Monoclinic Sn7GeO8 from first principles

The starting structure is that of SnO (Cmc2_1), with 1/8 of the Sn replaced by Ge in one ordered arrangement.

How was it computed?
Structure relaxed by rev-vdW-DF2 in the program VASP. Also run on that structure: the hybrid HSE06 (VASP) and rSCAN (VASP).

Computing times, on virtual CPUs of a shared server
Method | k-points | One run
rev-vdW-DF2 (VASP) | 7×7×1 | 2.8 min on 8 CPUs
rSCAN (VASP) | 7×7×1 | 39 min on 2 CPUs
HSE06 (VASP) | 4×4×1 | 8 min on 6 CPUs
One run is the wall time to compute the 16-atom cell from scratch, at fixed geometry with those k-points, plus any analysis of its bands, orbitals and charges, which differs between methods.

A machine-learned potential finds that this structure, once disturbed, distorts and gains at least 30 meV per atom. The HSE06 k-mesh misses a band edge, which was reached by a step of 0.46 eV along the rev-vdW-DF2 bands. In rev-vdW-DF2, the conduction edge lies off the points of symmetry and was only roughly located, which at times puts the electron mass 10% or more off.

What does the calculation predict?
Property | Method and value
Band gap (eV) | rev-vdW-DF2 gives 1.30, HSE06 gives 2.06, rSCAN gives 1.56
Formation energy (eV/atom) | rev-vdW-DF2 gives −1.309
Volume per atom (Å³) | rev-vdW-DF2 gives 17.58
Harmonic-mean electron mass (m_e) | rev-vdW-DF2 gives 0.333, rSCAN gives 0.339
Harmonic-mean hole mass (m_e) | rev-vdW-DF2 gives 1.04, rSCAN gives 0.99

In rev-vdW-DF2 the gap is indirect; the valence edge is mainly O p and Sn s; the conduction edge is mainly Sn p.

Where are the atoms?
The crystal is monoclinic (Cm). Its primitive cell in extended XYZ format, in Å:
16
Lattice="2.5447 -2.306 0.0169 2.5447 2.306 0.0169 0.1433 0 23.9631" pbc="T T T"
O 2.431 0 0.573
O 2.679 0 6.639
O 0.105 0 2.077
O 4.986 0 8.173
O 2.363 0 12.702
O 3.089 0 18.516
O 5.126 0 14.239
O 0.2 0 19.973
Ge 4.987 0 18.062
Sn 0.455 0 23.896
Sn 4.806 0 6.026
Sn 2.228 0 2.733
Sn 2.855 0 8.802
Sn 0.245 0 12.061
Sn 2.162 0 14.861
Sn 3.133 0 20.651

Sn has 4 O at 2.14 to 2.43 Å; Ge has 4 O at 1.95 to 2.44 Å.